Monoclinic La2Y3GaSe4 from first principles

This crystal was derived from La5GaSe4 (I4/m) by replacing 60% of the La by Y in an ordered pattern.

Method
The geometry is from PBEsol (VASP, 450 eV cutoff) under symmetry constraints. Single-point runs followed with r2SCAN (VASP) and N12 (VASP). Values from the machine-learned potential PET-OMAD-S follow a separate relaxation.

Computing times, on virtual CPUs of a shared Intel Xeon server
Method | k-points | One run
PBEsol (VASP) | 6×6×6 | 2.7 min on 8 CPUs
N12 (VASP) | 6×6×6 | 18 min on 2 CPUs
r2SCAN (VASP) | 6×6×6 | 8.1 min on 6 CPUs
PET-OMAD-S | n/a | under 1 s on 1 CPU
One run is the wall time to compute the 10-atom cell from scratch, at fixed geometry with those k-points, plus any analysis of its bands, orbitals and charges, which differs between methods.

N12 is a nonseparable gradient functional of the Minnesota family, fitted to molecules and solids. The density of states is a broadened average over interpolated bands, and can be 20% or more from the value at the Fermi level itself.

Properties
Property | Method and value
Formation energy (eV/atom) | PBEsol gives −1.673, PET-OMAD-S gives −1.643
Volume per atom (Å³) | PBEsol gives 25.28, PET-OMAD-S gives 25.37
Bulk modulus (GPa) | PET-OMAD-S gives 71
Density of states within 0.4 eV of E_F (states/eV per atom) | PBEsol gives 0.41, r2SCAN gives 0.36, N12 gives 0.47

It has no band gap in PBEsol.

Stability
At 0 K, PET-OMAD-S finds no imaginary vibration in a supercell of 80 atoms. Its PBEsol energy of mixing from La5GaSe4 and Y5GaSe4 in the I4/m structure is +21 meV/atom.

Structure
The crystal is monoclinic (Cm). Its primitive cell in POSCAR format:
La2Y3GaSe4
1.0
-4.6494 4.6484 2.9318
4.6494 -4.6484 2.9318
4.6373 4.6364 -2.9318
Ga Se Y La
1 4 3 2
Direct
0.4926 0.5048 0.9973
0.108 0.7019 0.8099
0.9117 0.2959 0.2076
0.2916 0.0957 0.3874
0.6968 0.9001 0.5968
0.9962 0.9979 0.9941
0.204 0.4033 0.6073
0.4024 0.7986 0.201
0.7994 0.5979 0.3973
0.5973 0.2039 0.8012